Relaxed structures: Sn4GeS4Se

In Sn4GeS4Se, every Sn atom was replaced by Ni, Pt or Pb. Each began in the structure of Sn4GeS4Se, and the atoms and the lattice relaxed within its symmetry.

Sn4GeS4Se (R3m), relaxed in PBEsol (VASP):
{"group": "R3m", "cell": {"a": 4.029, "c": 49.71}, "sites": [["Ge", "3a", 0, 0, 0.9988], ["S", "3a", 0, 0, 0.0987], ["S", "3a", 0, 0, 0.301], ["S", "3a", 0, 0, 0.4995], ["S", "3a", 0, 0, 0.9004], ["Se", "3a", 0, 0, 0.6951], ["Sn", "3a", 0, 0, 0.202], ["Sn", "3a", 0, 0, 0.4002], ["Sn", "3a", 0, 0, 0.603], ["Sn", "3a", 0, 0, 0.8011]]}

Sn4GeS4Se (R3m), relaxed in N12 (VASP):
{"group": "R3m", "cell": {"a": 4.016, "c": 52.349}, "sites": [["Ge", "3a", 0, 0, 0.0014], ["S", "3a", 0, 0, 0.0961], ["S", "3a", 0, 0, 0.2987], ["S", "3a", 0, 0, 0.497], ["S", "3a", 0, 0, 0.8979], ["Se", "3a", 0, 0, 0.6934], ["Sn", "3a", 0, 0, 0.2043], ["Sn", "3a", 0, 0, 0.4025], ["Sn", "3a", 0, 0, 0.6053], ["Sn", "3a", 0, 0, 0.8034]]}

Ni4GeS4Se (R3m), relaxed in PBEsol (VASP):
{"group": "R3m", "cell": {"a": 3.41, "c": 41.507}, "sites": [["Ge", "3a", 0, 0, 0.9965], ["Ni", "3a", 0, 0, 0.1982], ["Ni", "3a", 0, 0, 0.4082], ["Ni", "3a", 0, 0, 0.5934], ["Ni", "3a", 0, 0, 0.8034], ["S", "3a", 0, 0, 0.1053], ["S", "3a", 0, 0, 0.2906], ["S", "3a", 0, 0, 0.5008], ["S", "3a", 0, 0, 0.8958], ["Se", "3a", 0, 0, 0.7079]]}

Ni4GeS4Se (R3m), relaxed in N12 (VASP):
{"group": "R3m", "cell": {"a": 3.392, "c": 41.234}, "sites": [["Ge", "3a", 0, 0, 0.0037], ["Ni", "3a", 0, 0, 0.197], ["Ni", "3a", 0, 0, 0.4072], ["Ni", "3a", 0, 0, 0.5916], ["Ni", "3a", 0, 0, 0.8014], ["S", "3a", 0, 0, 0.1042], ["S", "3a", 0, 0, 0.4993], ["S", "3a", 0, 0, 0.7085], ["S", "3a", 0, 0, 0.8948], ["Se", "3a", 0, 0, 0.2924]]}

Pt4GeS4Se (R3m), unstable to distortion according to a learned potential, relaxed in PBEsol (VASP):
{"group": "R3m", "cell": {"a": 3.629, "c": 42.811}, "sites": [["Ge", "3a", 0, 0, 0.0032], ["Pt", "3a", 0, 0, 0.1976], ["Pt", "3a", 0, 0, 0.4029], ["Pt", "3a", 0, 0, 0.5956], ["Pt", "3a", 0, 0, 0.8008], ["S", "3a", 0, 0, 0.1022], ["S", "3a", 0, 0, 0.4991], ["S", "3a", 0, 0, 0.706], ["S", "3a", 0, 0, 0.8962], ["Se", "3a", 0, 0, 0.2963]]}

Pt4GeS4Se (R3m), unstable to distortion according to a learned potential, relaxed in N12 (VASP):
{"group": "R3m", "cell": {"a": 3.618, "c": 42.698}, "sites": [["Ge", "3a", 0, 0, 0.9966], ["Pt", "3a", 0, 0, 0.1993], ["Pt", "3a", 0, 0, 0.4044], ["Pt", "3a", 0, 0, 0.597], ["Pt", "3a", 0, 0, 0.8024], ["S", "3a", 0, 0, 0.1038], ["S", "3a", 0, 0, 0.2943], ["S", "3a", 0, 0, 0.5009], ["S", "3a", 0, 0, 0.8978], ["Se", "3a", 0, 0, 0.7034]]}

Pb4GeS4Se (R3m), relaxed in PBEsol (VASP):
{"group": "R3m", "cell": {"a": 4.116, "c": 50.758}, "sites": [["Ge", "3a", 0, 0, 0.9982], ["Pb", "3a", 0, 0, 0.2017], ["Pb", "3a", 0, 0, 0.3986], ["Pb", "3a", 0, 0, 0.6033], ["Pb", "3a", 0, 0, 0.8002], ["S", "3a", 0, 0, 0.0986], ["S", "3a", 0, 0, 0.3034], ["S", "3a", 0, 0, 0.5002], ["S", "3a", 0, 0, 0.9017], ["Se", "3a", 0, 0, 0.6942]]}

Pb4GeS4Se (R3m), relaxed in N12 (VASP):
{"group": "R3m", "cell": {"a": 4.134, "c": 51.591}, "sites": [["Ge", "3a", 0, 0, 0.9998], ["Pb", "3a", 0, 0, 0.2031], ["Pb", "3a", 0, 0, 0.4002], ["Pb", "3a", 0, 0, 0.6047], ["Pb", "3a", 0, 0, 0.8017], ["S", "3a", 0, 0, 0.0972], ["S", "3a", 0, 0, 0.3016], ["S", "3a", 0, 0, 0.4986], ["S", "3a", 0, 0, 0.9001], ["Se", "3a", 0, 0, 0.693]]}

Pb4GeS4Se (R3m), held on the lattice of Sn4GeS4Se, relaxed in r2SCAN (VASP):
{"group": "R3m", "cell": {"a": 4.035, "c": 53.316}, "sites": [["Ge", "3a", 0, 0, 0.9996], ["Pb", "3a", 0, 0, 0.2029], ["Pb", "3a", 0, 0, 0.3999], ["Pb", "3a", 0, 0, 0.6045], ["Pb", "3a", 0, 0, 0.8014], ["S", "3a", 0, 0, 0.0973], ["S", "3a", 0, 0, 0.302], ["S", "3a", 0, 0, 0.4988], ["S", "3a", 0, 0, 0.9004], ["Se", "3a", 0, 0, 0.6932]]}

Pb4GeS4Se (R3m), held on the lattice of Sn4GeS4Se, relaxed in PBEsol (VASP):
{"group": "R3m", "cell": {"a": 4.029, "c": 49.67}, "sites": [["Ge", "3a", 0, 0, 0.0022], ["Pb", "3a", 0, 0, 0.2001], ["Pb", "3a", 0, 0, 0.3968], ["Pb", "3a", 0, 0, 0.6018], ["Pb", "3a", 0, 0, 0.7985], ["S", "3a", 0, 0, 0.0979], ["S", "3a", 0, 0, 0.4995], ["S", "3a", 0, 0, 0.6961], ["S", "3a", 0, 0, 0.9012], ["Se", "3a", 0, 0, 0.3059]]}

Pb4GeS4Se (R3m), held on the lattice of Sn4GeS4Se, relaxed in N12 (VASP):
{"group": "R3m", "cell": {"a": 4.017, "c": 52.257}, "sites": [["Ge", "3a", 0, 0, 0.9994], ["Pb", "3a", 0, 0, 0.2029], ["Pb", "3a", 0, 0, 0.3998], ["Pb", "3a", 0, 0, 0.6045], ["Pb", "3a", 0, 0, 0.8013], ["S", "3a", 0, 0, 0.0974], ["S", "3a", 0, 0, 0.3023], ["S", "3a", 0, 0, 0.499], ["S", "3a", 0, 0, 0.9005], ["Se", "3a", 0, 0, 0.693]]}
